Relaxed structures: MnB

In MnB, every Mn atom was replaced by Ti, Mo or W. Each began in the structure of MnB, and the atoms and the lattice relaxed within its symmetry.

MnB (I41/amd), spin-polarized, relaxed in r2SCAN (our DFT code):
{"group": "I4_1/amd", "origin": 2, "cell": {"a": 2.961, "c": 15.309}, "sites": [["B", "8e", 0, 0.25, 0.2159], ["Mn", "8e", 0, 0.25, 0.0723]]}

MnB (I41/amd), spin-polarized, relaxed in optPBE-vdW (VASP):
{"group": "I4_1/amd", "origin": 2, "cell": {"a": 2.967, "c": 15.221}, "sites": [["B", "8e", 0, 0.25, 0.2159], ["Mn", "8e", 0, 0.25, 0.0716]]}

MnB (I41/amd), spin-polarized, relaxed in r2SCAN+rVV10 (our DFT code):
{"group": "I4_1/amd", "origin": 2, "cell": {"a": 2.956, "c": 15.276}, "sites": [["B", "8e", 0, 0.25, 0.2158], ["Mn", "8e", 0, 0.25, 0.0724]]}

MnB (I41/amd), spin-polarized, relaxed in HSE06 (our DFT code) (doubtful):
{"group": "I4_1/amd", "origin": 2, "cell": {"a": 2.995, "c": 15.703}, "sites": [["B", "8e", 0, 0.25, 0.2178], ["Mn", "8e", 0, 0.25, 0.0732]]}

MnB (I41/amd), spin-polarized, relaxed in HISS (our DFT code) (doubtful):
{"group": "I4_1/amd", "origin": 2, "cell": {"a": 3.083, "c": 16.217}, "sites": [["B", "8e", 0, 0.25, 0.2206], ["Mn", "8e", 0, 0.25, 0.0727]]}

TiB (I41/amd), relaxed in r2SCAN (our DFT code):
{"group": "I4_1/amd", "origin": 2, "cell": {"a": 3.149, "c": 17.034}, "sites": [["B", "8e", 0, 0.25, 0.0292], ["Ti", "8e", 0, 0.25, 0.1776]]}

TiB (I41/amd), relaxed in PBEsol (our DFT code):
{"group": "I4_1/amd", "origin": 2, "cell": {"a": 3.13, "c": 16.926}, "sites": [["B", "8e", 0, 0.25, 0.0292], ["Ti", "8e", 0, 0.25, 0.1775]]}

TiB (I41/amd), relaxed in optPBE-vdW (VASP):
{"group": "I4_1/amd", "origin": 2, "cell": {"a": 3.163, "c": 17.1}, "sites": [["B", "8e", 0, 0.25, 0.2209], ["Ti", "8e", 0, 0.25, 0.0726]]}

TiB (I41/amd), relaxed in r2SCAN+rVV10 (our DFT code):
{"group": "I4_1/amd", "origin": 2, "cell": {"a": 3.145, "c": 17.006}, "sites": [["B", "8e", 0, 0.25, 0.0293], ["Ti", "8e", 0, 0.25, 0.1775]]}

TiB (I41/amd), relaxed in HISS (our DFT code):
{"group": "I4_1/amd", "origin": 2, "cell": {"a": 3.126, "c": 16.878}, "sites": [["B", "8e", 0, 0.25, 0.2204], ["Ti", "8e", 0, 0.25, 0.0723]]}

MoB (I41/amd), relaxed in optPBE-vdW (VASP):
{"group": "I4_1/amd", "origin": 2, "cell": {"a": 3.137, "c": 17.088}, "sites": [["B", "8e", 0, 0.25, 0.0301], ["Mo", "8e", 0, 0.25, 0.1779]]}

MoB (I41/amd), relaxed in r2SCAN+rVV10 (our DFT code):
{"group": "I4_1/amd", "origin": 2, "cell": {"a": 3.111, "c": 16.934}, "sites": [["B", "8e", 0, 0.25, 0.0304], ["Mo", "8e", 0, 0.25, 0.178]]}

MoB (I41/amd), relaxed in HISS (our DFT code):
{"group": "I4_1/amd", "origin": 2, "cell": {"a": 3.092, "c": 16.788}, "sites": [["B", "8e", 0, 0.25, 0.0306], ["Mo", "8e", 0, 0.25, 0.1781]]}

WB (I41/amd), relaxed in optPBE-vdW (VASP):
{"group": "I4_1/amd", "origin": 2, "cell": {"a": 3.154, "c": 17.043}, "sites": [["B", "8e", 0, 0.25, 0.2189], ["W", "8e", 0, 0.25, 0.072]]}

WB (I41/amd), relaxed in HSE06 (our DFT code):
{"group": "I4_1/amd", "origin": 2, "cell": {"a": 3.123, "c": 16.835}, "sites": [["B", "8e", 0, 0.25, 0.2186], ["W", "8e", 0, 0.25, 0.072]]}

WB (I41/amd), relaxed in HISS (our DFT code):
{"group": "I4_1/amd", "origin": 2, "cell": {"a": 3.115, "c": 16.744}, "sites": [["B", "8e", 0, 0.25, 0.2186], ["W", "8e", 0, 0.25, 0.072]]}

WB (I41/amd), held on the lattice of MnB, relaxed in r2SCAN (our DFT code):
{"group": "I4_1/amd", "origin": 2, "cell": {"a": 2.962, "c": 15.307}, "sites": [["B", "8e", 0, 0.25, 0.2184], ["W", "8e", 0, 0.25, 0.0726]]}

WB (I41/amd), held on the lattice of MnB, relaxed in PBEsol (our DFT code):
{"group": "I4_1/amd", "origin": 2, "cell": {"a": 2.917, "c": 15.056}, "sites": [["B", "8e", 0, 0.25, 0.2184], ["W", "8e", 0, 0.25, 0.0727]]}

WB (I41/amd), held on the lattice of MnB, relaxed in optPBE-vdW (VASP):
{"group": "I4_1/amd", "origin": 2, "cell": {"a": 2.967, "c": 15.219}, "sites": [["B", "8e", 0, 0.25, 0.2185], ["W", "8e", 0, 0.25, 0.0727]]}

WB (I41/amd), held on the lattice of MnB, relaxed in r2SCAN+rVV10 (our DFT code):
{"group": "I4_1/amd", "origin": 2, "cell": {"a": 2.956, "c": 15.275}, "sites": [["B", "8e", 0, 0.25, 0.2184], ["W", "8e", 0, 0.25, 0.0726]]}

WB (I41/amd), held on the lattice of MnB, relaxed in HISS (our DFT code):
{"group": "I4_1/amd", "origin": 2, "cell": {"a": 3.083, "c": 16.216}, "sites": [["B", "8e", 0, 0.25, 0.2183], ["W", "8e", 0, 0.25, 0.0722]]}
